Computed properties of Al8P3As5 (Pm)

The starting structure is that of AlAs (F-43m), with 3/8 of the As replaced by P in one ordered arrangement.

VASP relaxed the cell in PBEsol, with PBE PAW potentials (Al, P, As), a 370 eV cutoff, Gaussian smearing of 0.02 eV. That geometry also served for the hybrid HSE06@PBE (GPAW). A copy was also relaxed with the machine-learned potential PET-OMat-S.

Computing times, on virtual CPUs of a shared Intel Xeon server
Method | k-points | One run
PBEsol (VASP) | 4×7×2 | not given
MS2 (GPAW) | 4×7×2 | 4.7 min on 4 CPUs
HSE06@PBE (GPAW) | 2×4×1 | 1.7 min on 2 CPUs
PET-OMat-S | n/a | under 1 s on 1 CPU
One run is the wall time to compute the 16-atom cell from scratch, at fixed geometry with those k-points, plus any analysis of its bands, orbitals and charges, which differs between methods.

The formation energy's elemental references include orthorhombic P.

The crystal is monoclinic (Pm). Its primitive cell in extended XYZ format, in Å:
16
Lattice="-1.1953 0 -6.7535 0 3.9612 0 13.1369 0 0" pbc="T T T"
Al 11.878 0 -6.744
Al 9.038 1.981 -5.077
Al 5.993 0 -3.381
Al 2.926 1.981 -1.727
Al 12.534 1.981 -3.373
Al 9.638 0 -1.706
Al 5.375 1.981 -6.753
Al 2.329 0 -5.007
P 11.371 1.981 -5.483
P 11.975 0 -2.125
P 1.745 1.981 -3.794
As 8.404 0 -3.807
As 5.351 1.981 -2.115
As 2.346 0 -0.411
As 8.995 1.981 -0.429
As 4.743 0 -5.473

Band gap (eV): PBEsol gives 1.18, HSE06@PBE gives 1.96
Formation energy (eV/atom): PBEsol gives −0.480, PET-OMat-S gives −0.528
Volume per atom (Å³): PBEsol gives 21.96, PET-OMat-S gives 22.50
Bulk modulus (GPa): PBEsol gives 78, PET-OMat-S gives 72

In PBEsol the gap is indirect; the valence edge is mainly As p; the conduction edge is mainly Al p and As s.

At 0 K, PBEsol finds no imaginary vibration at the zone centre.